Relaxed structures: CrNiSb

Biaxial strain was applied to CrNiSb in the (0001) plane. Positive strain is tensile. Indices refer to the conventional cell of the ordered crystal (P-62m). The atoms and the rest of the lattice relaxed, so that the only stress is the imposed one.

CrNiSb (P-62m), -0.5% biaxial strain in the (0001) plane, spin-polarized, relaxed in PBEsol (VASP):
{"group": "P-62m", "cell": {"a": 6.413, "c": 3.899}, "sites": [["Cr", "3g", 0, 0.5797, 0.5], ["Ni", "3f", 0, 0.2457, 0], ["Sb", "1b", 0, 0, 0.5], ["Sb", "2c", "1/3", "2/3", 0]]}

CrNiSb (P-62m), +0.5% biaxial strain in the (0001) plane, spin-polarized, relaxed in PBEsol (VASP):
{"group": "P-62m", "cell": {"a": 6.477, "c": 3.852}, "sites": [["Cr", "3g", 0, 0.5841, 0.5], ["Ni", "3f", 0, 0.2487, 0], ["Sb", "1b", 0, 0, 0.5], ["Sb", "2c", "1/3", "2/3", 0]]}

CrNiSb (P-62m), +1% biaxial strain in the (0001) plane, spin-polarized, relaxed in PBEsol (VASP):
{"group": "P-62m", "cell": {"a": 6.51, "c": 3.827}, "sites": [["Cr", "3g", 0, 0.5863, 0.5], ["Ni", "3f", 0, 0.2503, 0], ["Sb", "1b", 0, 0, 0.5], ["Sb", "2c", "1/3", "2/3", 0]]}

CrNiSb (P-62m), +1% biaxial strain in the (0001) plane, other dimensions held, spin-polarized, relaxed in PBEsol (VASP):
{"group": "P-62m", "cell": {"a": 6.51, "c": 3.876}, "sites": [["Cr", "3g", 0, 0.5844, 0.5], ["Ni", "3f", 0, 0.2486, 0], ["Sb", "1b", 0, 0, 0.5], ["Sb", "2c", "1/3", "2/3", 0]]}
